Relaxed structures: CrN

One point defect at a time was put into CrN: N vacancy; Cr vacancy. The perfect cell has 32 atoms. Its lattice was held, and the atoms relaxed.

A neutral N vacancy in CrN (Fm-3m), 32-atom cell, spin-polarized, not the ground state, relaxed in PBEsol (VASP) (doubtful):
{"group": "Im-3m", "cell": {"a": 8.105}, "sites": [["Cr", "8c", 0.25, 0.25, 0.25], ["Cr", "12d", 0, 0.25, 0.5], ["Cr", "12e", 0, 0, 0.2631], ["N", "6b", 0, 0, 0.5], ["N", "24h", 0, 0.2489, 0.2489]]}
